Relaxed structures: Ta3TiC4

In Ta3TiC4, one C atom in 16 (next to 6 Ta) was replaced by B, P or Cl. All runs used one cell of 32 atoms, in which the atoms and the lattice relaxed.

B substituting for C (next to 6 Ta) in Ta3TiC4 (Pm-3m), 1 in 16, relaxed in r2SCAN:
{"group": "Im-3m", "cell": {"a": 8.882}, "sites": [["B", "2a", 0, 0, 0], ["C", "6b", 0, 0, 0.5], ["C", "24h", 0, 0.2505, 0.2505], ["Ta", "12d", 0, 0.25, 0.5], ["Ta", "12e", 0, 0, 0.2502], ["Ti", "8c", 0.25, 0.25, 0.25]]}

B substituting for C (next to 6 Ta) in Ta3TiC4 (Pm-3m), 1 in 16, relaxed in PBEsol:
{"group": "Im-3m", "cell": {"a": 8.833}, "sites": [["B", "2a", 0, 0, 0], ["C", "6b", 0, 0, 0.5], ["C", "24h", 0, 0.2504, 0.2504], ["Ta", "12d", 0, 0.25, 0.5], ["Ta", "12e", 0, 0, 0.2512], ["Ti", "8c", 0.25, 0.25, 0.25]]}

P substituting for C (next to 6 Ta) in Ta3TiC4 (Pm-3m), 1 in 16, relaxed in r2SCAN:
{"group": "Im-3m", "cell": {"a": 8.96}, "sites": [["C", "6b", 0, 0, 0.5], ["C", "24h", 0, 0.2502, 0.2502], ["P", "2a", 0, 0, 0], ["Ta", "12d", 0, 0.25, 0.5], ["Ta", "12e", 0, 0, 0.2677], ["Ti", "8c", 0.25, 0.25, 0.25]]}

P substituting for C (next to 6 Ta) in Ta3TiC4 (Pm-3m), 1 in 16, relaxed in PBEsol:
{"group": "Im-3m", "cell": {"a": 8.909}, "sites": [["C", "6b", 0, 0, 0.5], ["C", "24h", 0, 0.2501, 0.2501], ["P", "2a", 0, 0, 0], ["Ta", "12d", 0, 0.25, 0.5], ["Ta", "12e", 0, 0, 0.2671], ["Ti", "8c", 0.25, 0.25, 0.25]]}

Cl substituting for C (next to 6 Ta) in Ta3TiC4 (Pm-3m), 1 in 16, relaxed in r2SCAN:
{"group": "Im-3m", "cell": {"a": 8.973}, "sites": [["C", "6b", 0, 0, 0.5], ["C", "24h", 0, 0.2483, 0.2483], ["Cl", "2a", 0, 0, 0], ["Ta", "12d", 0, 0.25, 0.5], ["Ta", "12e", 0, 0, 0.2774], ["Ti", "8c", 0.25, 0.25, 0.25]]}

Cl substituting for C (next to 6 Ta) in Ta3TiC4 (Pm-3m), 1 in 16, relaxed in PBEsol:
{"group": "Im-3m", "cell": {"a": 8.918}, "sites": [["C", "6b", 0, 0, 0.5], ["C", "24h", 0, 0.2484, 0.2484], ["Cl", "2a", 0, 0, 0], ["Ta", "12d", 0, 0.25, 0.5], ["Ta", "12e", 0, 0, 0.2758], ["Ti", "8c", 0.25, 0.25, 0.25]]}
